Relaxed structures: NiSnV2O8

In NiSnV2O8, every V atom was replaced by P, Nb, Ta or Bi. Each began in the structure of NiSnV2O8, and the atoms and the lattice relaxed within its symmetry.

NiSnNb2O8 (C2/m), held on the lattice of NiSnV2O8, spin-polarized, relaxed in PBE (VASP):
{"group": "C2/m", "cell": {"a": 8.487, "b": 5.718, "c": 6.354, "beta": 91.42}, "sites": [["Nb", "4i", 0.1458, 0.5, 0.7612], ["Ni", "2a", 0, 0, 0], ["O", "4i", 0.2344, 0, 0.0051], ["O", "4i", 0.2395, 0, 0.4801], ["O", "8j", 0.0102, 0.2347, 0.7505], ["Sn", "2c", 0, 0, 0.5]]}
